Tetragonal W2CrMo from first principles

This crystal was modelled from V2CrMn (P4/mmm) by replacing Mn by Mo, then replacing V by W.

Structure relaxed by r2SCAN in our DFT code. Also run on that structure: the hybrid HSE06 (our DFT code) and RPA@r2SCAN (VASP). Relaxed separately: PBEsol (our DFT code).

Computing times, on virtual CPUs of a shared AMD EPYC server
Method | k-points | One run
r2SCAN (our DFT code) | 10×10×14 | 38 s on 1 CPU
r2SCAN (GPAW) | 10×10×14 | not given
PBEsol (our DFT code) | 10×10×14 | 23 s on 1 CPU
rMS-RPBEl (VASP) | 10×10×14 | not given
r2SCAN+rVV10 (our DFT code) | 10×10×14 | 29 s on 1 CPU
HSE06 (our DFT code) | 8×8×11 | 32 s on 4 CPUs
RPA@r2SCAN (VASP) | n/a | not given
One run is the wall time to compute the 4-atom cell from scratch, at fixed geometry with those k-points, plus any analysis of its bands, orbitals and charges, which differs between methods. The RPA's time for a cell covers about twenty starts of its program, on the primitive cell and several k-meshes, which count as one run.

The properties listed below are for a state with no moment on Cr. The RPA's numerical error is about 5 meV per atom in a crystal with a clear gap and 15 in one without, or at times three times that, so it doesn't resolve smaller differences. Its formation energies count from magnetic elements whose own energies can be 0.1 to 0.2 eV per atom off. The Fermi velocity is from interpolated bands, which at times puts it 10 to 20% too low. HSE06 tends to make a metal's bands too wide and its moments too large, so a GGA is often nearer to measurement. The density of states is a broadened average over interpolated bands, and can be 20% or more from the value at the Fermi level itself.

The crystal is tetragonal (P4/mmm). Its primitive cell in POSCAR format:
W2CrMo
1.0
4.3677 0 0
0 4.3677 0
0 0 3.0972
W Cr Mo
2 1 1
Direct
0 0.5 0.5
0.5 0 0.5
0 0 0
0.5 0.5 0

At 0 K, PBEsol finds no imaginary vibration at the zone centre. In r2SCAN it is unstable against its elements.

Property | r2SCAN | HSE06 | PBEsol | RPA@r2SCAN
Formation energy (eV/atom) | 0.114 | n/a | 0.052 | 0.038
Volume per atom (Å³) | 14.77 | n/a | 14.54 | n/a
Density of states at E_F (states/eV per atom) | 0.48 | 0.29 | 0.56 | n/a
Highest phonon at Γ (cm⁻¹) | n/a | n/a | 294 | n/a
Mean Fermi velocity (10⁵ m/s) | 5.5 | 6.3 | 5.3 | n/a

It has no band gap in r2SCAN, and the states at the Fermi level are mainly Cr d, W d and Mo d. It has none in HSE06 either.